Relaxed structures: InAl2BSb4

Films of InAl2BSb4 with (11-20) faces were cut to different thicknesses. Each has the bulk's composition, and bare surfaces. Indices refer to the conventional cell of the ordered crystal (R3m). The in-plane lattice was held at the bulk's, and all atoms relaxed.

The (11-20) surface of InAl2BSb4 (R3m), 4.2 Å film, relaxed in LDA:
16
Lattice="14.1962 0.0025 0 -1.2536 7.1945 0 0 0 15.1087" pbc="T T F"
Sb 11.787 5.825 6.049
Sb 1.875 3.741 6.12
Sb 5.754 1.837 6.173
Sb 9.874 0.276 6.895
In 13.489 3.95 7.197
B 9.912 5.679 7.224
Al 3.366 1.922 7.316
Al 7.301 0.165 7.479
Al 6.675 3.762 7.629
Al 2.739 5.519 7.793
In 14.116 0.353 7.911
B 10.539 2.082 7.885
Sb 9.247 3.874 8.214
Sb 5.127 5.434 8.936
Sb 2.502 0.144 8.989
Sb 12.414 2.227 9.06

The (11-20) surface of InAl2BSb4 (R3m), 6.3 Å film, relaxed in LDA:
24
Lattice="14.1962 0.0025 0 -1.2536 7.1945 0 0 0 17.2174" pbc="T T F"
Sb 5.917 2.317 6.104
Sb 2.004 4.206 6.122
Sb 11.654 5.878 6.256
In -0.676 3.907 6.753
Al 3.409 2.137 6.899
Sb 9.785 0.199 7.171
Al 7.073 0.262 7.166
B 10.021 5.68 7.767
Sb 2.699 0.287 8.609
B 10.464 1.87 8.609
Sb 12.675 2.029 8.609
Al 6.55 3.076 8.609
Sb 9.151 3.709 8.609
Al 2.495 5.009 8.609
Sb 5.117 5.386 8.609
In 12.901 6.835 8.609
B 10.021 5.68 9.45
Sb 9.785 0.199 10.047
Al 7.073 0.262 10.052
Al 3.409 2.137 10.319
In -0.676 3.907 10.464
Sb 11.654 5.878 10.961
Sb 5.917 2.317 11.114
Sb 2.004 4.206 11.095

The (11-20) surface of InAl2BSb4 (R3m), 8.4 Å film, relaxed in LDA:
32
Lattice="14.1962 0.0025 0 -1.2536 7.1945 0 0 0 19.3261" pbc="T T F"
Sb 11.592 5.835 5.956
Sb 6.012 2.294 6.112
Sb 1.998 4.098 6.106
In 13.457 3.912 6.776
Sb 9.989 0.399 6.912
Al 3.5 2.111 6.945
Al 7.345 0.318 7.21
B 9.825 5.601 7.279
In 12.73 7.036 8.243
Al 6.599 3.411 8.45
Al 2.532 5.14 8.477
Sb 2.547 0.284 8.57
Sb 12.574 2.162 8.734
Sb 9.248 3.976 8.715
Sb 5.158 5.616 8.726
B 10.356 1.789 8.772
Sb 9.874 0.379 10.611
Sb 5.785 2.019 10.6
B 9.729 5.386 10.554
Sb 11.947 5.759 10.592
Al 3.159 1.543 10.849
Sb 1.92 3.882 10.756
Al 5.972 7.008 10.876
In 13.357 3.439 11.083
B 10.451 2.003 12.047
Al 6.718 3.915 12.116
Sb 9.362 3.997 12.414
Al 2.874 5.709 12.381
In 14.084 0.315 12.55
Sb 2.625 0.501 13.221
Sb 5.385 5.891 13.214
Sb 12.219 2.237 13.37

The (11-20) surface of InAl2BSb4 (R3m), 10.5 Å film, relaxed in LDA:
40
Lattice="14.1962 0.0025 0 -1.2536 7.1945 0 0 0 21.4348" pbc="T T F"
Sb 11.552 5.892 5.996
Sb 2.004 4.124 6.074
Sb 6.014 2.36 6.178
In 13.45 3.956 6.658
Al 3.476 2.127 6.919
Sb 10.009 0.412 6.965
Al 7.374 0.361 7.169
B 9.835 5.612 7.374
Al 2.584 5.176 8.435
In 12.661 7.031 8.359
Sb 2.516 0.271 8.508
Al 6.617 3.444 8.531
Sb 12.537 2.188 8.554
Sb 5.181 5.65 8.615
B 10.347 1.784 8.847
Sb 9.256 3.989 8.832
Sb 9.906 0.462 10.717
Al 3.215 1.593 10.717
Sb 5.867 2.112 10.717
In 13.538 3.516 10.717
Sb 2.042 3.952 10.717
B 9.707 5.343 10.717
Sb 11.93 5.758 10.717
Al 5.997 7.064 10.717
B 10.347 1.784 12.588
Sb 9.256 3.989 12.603
Sb 5.181 5.65 12.819
Sb 2.516 0.271 12.927
Sb 12.537 2.188 12.881
Al 6.617 3.444 12.903
Al 2.584 5.176 13
In 12.661 7.031 13.076
B 9.835 5.612 14.061
Al 7.374 0.361 14.266
Sb 10.009 0.412 14.47
Al 3.476 2.127 14.516
In 13.45 3.956 14.777
Sb 6.014 2.36 15.257
Sb 2.004 4.124 15.361
Sb 11.552 5.892 15.439
